Relaxed structures: HfTi5C3N3

In HfTi5C3N3, every Ti atom was replaced by Zr or Nb. Each began in the structure of HfTi5C3N3, and the atoms and the lattice relaxed within its symmetry.

HfTi5C3N3 (Cm), relaxed in WC (SIESTA):
{"group": "Cm", "cell": {"a": 13.335, "b": 3.051, "c": 6.116, "beta": 103.23}, "sites": [["C", "2a", 0.1675, 0, 0.0954], ["C", "2a", 0.3374, 0.5, 0.9191], ["C", "2a", 0.4958, 0, 0.7452], ["Hf", "2a", 0.1665, 0.5, 0.8314], ["N", "2a", 0, 0.5, 0.2532], ["N", "2a", 0.1656, 0, 0.5714], ["N", "2a", 0.3338, 0.5, 0.4172], ["Ti", "2a", 0.167, 0.5, 0.3311], ["Ti", "2a", 0.3351, 0, 0.1666], ["Ti", "2a", 0.3359, 0, 0.6691], ["Ti", "2a", 0.4961, 0.5, 0.4987], ["Ti", "2a", 0.4993, 0.5, 0.0016]]}

HfZr5C3N3 (Cm), relaxed in PBEsol (VASP):
{"group": "Cm", "cell": {"a": 14.18, "b": 3.257, "c": 6.52, "beta": 103.32}, "sites": [["C", "2a", 0.1678, 0, 0.0845], ["C", "2a", 0.3328, 0.5, 0.9164], ["C", "2a", 0.4995, 0, 0.253], ["Hf", "2a", 0.3335, 0, 0.1651], ["N", "2a", 0.1668, 0, 0.5834], ["N", "2a", 0.3344, 0.5, 0.4163], ["N", "2a", 0.4987, 0, 0.746], ["Zr", "2a", 0, 0, 0.4974], ["Zr", "2a", 0.1666, 0.5, 0.3308], ["Zr", "2a", 0.1668, 0.5, 0.8361], ["Zr", "2a", 0.3331, 0, 0.6697], ["Zr", "2a", 0.5, 0.5, 0.0013]]}

HfZr5C3N3 (Cm), relaxed in WC (SIESTA):
{"group": "Cm", "cell": {"a": 14.211, "b": 3.266, "c": 6.538, "beta": 103.33}, "sites": [["C", "2a", 0.1678, 0, 0.0845], ["C", "2a", 0.3329, 0.5, 0.9163], ["C", "2a", 0.4995, 0, 0.253], ["Hf", "2a", 0.3335, 0, 0.1646], ["N", "2a", 0.1667, 0, 0.5834], ["N", "2a", 0.3343, 0.5, 0.4167], ["N", "2a", 0.4988, 0, 0.7461], ["Zr", "2a", 0, 0, 0.497], ["Zr", "2a", 0.1665, 0.5, 0.3303], ["Zr", "2a", 0.1669, 0.5, 0.8365], ["Zr", "2a", 0.3331, 0, 0.6701], ["Zr", "2a", 0.5, 0.5, 0.0016]]}

HfNb5C3N3 (Cm), relaxed in PBEsol (VASP):
{"group": "Cm", "cell": {"a": 13.72, "b": 3.134, "c": 6.292, "beta": 103.42}, "sites": [["C", "2a", 0.0002, 0.5, 0.2492], ["C", "2a", 0.1651, 0, 0.0814], ["C", "2a", 0.3326, 0.5, 0.9161], ["Hf", "2a", 0.3344, 0, 0.1698], ["N", "2a", 0.1687, 0, 0.5816], ["N", "2a", 0.337, 0.5, 0.4237], ["N", "2a", 0.4956, 0, 0.7438], ["Nb", "2a", 0.0096, 0, 0.4933], ["Nb", "2a", 0.1622, 0.5, 0.3193], ["Nb", "2a", 0.1686, 0.5, 0.8428], ["Nb", "2a", 0.3279, 0, 0.6722], ["Nb", "2a", 0.4982, 0.5, 0.0068]]}

HfNb5C3N3 (Cm), relaxed in WC (SIESTA):
{"group": "Cm", "cell": {"a": 13.772, "b": 3.145, "c": 6.32, "beta": 103.42}, "sites": [["C", "2a", 0, 0.5, 0.2491], ["C", "2a", 0.1653, 0, 0.0813], ["C", "2a", 0.3328, 0.5, 0.9165], ["Hf", "2a", 0.3345, 0, 0.1697], ["N", "2a", 0.1686, 0, 0.5814], ["N", "2a", 0.3369, 0.5, 0.424], ["N", "2a", 0.4956, 0, 0.7434], ["Nb", "2a", 0.0097, 0, 0.4925], ["Nb", "2a", 0.1619, 0.5, 0.318], ["Nb", "2a", 0.1689, 0.5, 0.8438], ["Nb", "2a", 0.3278, 0, 0.6729], ["Nb", "2a", 0.4981, 0.5, 0.0074]]}

HfZr5C3N3 (Cm), held on the lattice of HfTi5C3N3, relaxed in r2SCAN (VASP):
{"group": "Cm", "cell": {"a": 13.404, "b": 3.065, "c": 6.143, "beta": 103.22}, "sites": [["C", "2a", 0.0005, 0.5, 0.7474], ["C", "2a", 0.1671, 0, 0.0836], ["C", "2a", 0.3322, 0.5, 0.9155], ["Hf", "2a", 0.1665, 0.5, 0.8338], ["N", "2a", 0.0012, 0.5, 0.2532], ["N", "2a", 0.1657, 0, 0.5842], ["N", "2a", 0.3333, 0.5, 0.4165], ["Zr", "2a", 0.167, 0.5, 0.3321], ["Zr", "2a", 0.3332, 0, 0.6677], ["Zr", "2a", 0.3335, 0, 0.1652], ["Zr", "2a", 0.4999, 0.5, 0.5011], ["Zr", "2a", 0.5, 0.5, 0.9997]]}

HfZr5C3N3 (Cm), held on the lattice of HfTi5C3N3, relaxed in PBEsol (VASP):
{"group": "Cm", "cell": {"a": 13.298, "b": 3.043, "c": 6.098, "beta": 103.24}, "sites": [["C", "2a", 0.0004, 0.5, 0.7476], ["C", "2a", 0.1671, 0, 0.0837], ["C", "2a", 0.3324, 0.5, 0.9157], ["Hf", "2a", 0.1665, 0.5, 0.8334], ["N", "2a", 0.0011, 0.5, 0.2525], ["N", "2a", 0.1658, 0, 0.5845], ["N", "2a", 0.3334, 0.5, 0.4165], ["Zr", "2a", 0.167, 0.5, 0.3331], ["Zr", "2a", 0.333, 0, 0.6668], ["Zr", "2a", 0.3336, 0, 0.1661], ["Zr", "2a", 0.4999, 0.5, 0.5002], ["Zr", "2a", 0.5, 0.5, 0.0001]]}

HfZr5C3N3 (Cm), held on the lattice of HfTi5C3N3, relaxed in WC (SIESTA):
{"group": "Cm", "cell": {"a": 13.335, "b": 3.051, "c": 6.116, "beta": 103.23}, "sites": [["C", "2a", 0.0004, 0.5, 0.7477], ["C", "2a", 0.167, 0, 0.0836], ["C", "2a", 0.3324, 0.5, 0.9157], ["Hf", "2a", 0.1665, 0.5, 0.8335], ["N", "2a", 0.001, 0.5, 0.2527], ["N", "2a", 0.1658, 0, 0.5842], ["N", "2a", 0.3334, 0.5, 0.4165], ["Zr", "2a", 0.167, 0.5, 0.3326], ["Zr", "2a", 0.3331, 0, 0.6672], ["Zr", "2a", 0.3335, 0, 0.1657], ["Zr", "2a", 0.4999, 0.5, 0.5006], ["Zr", "2a", 0.4999, 0.5, 0.9999]]}
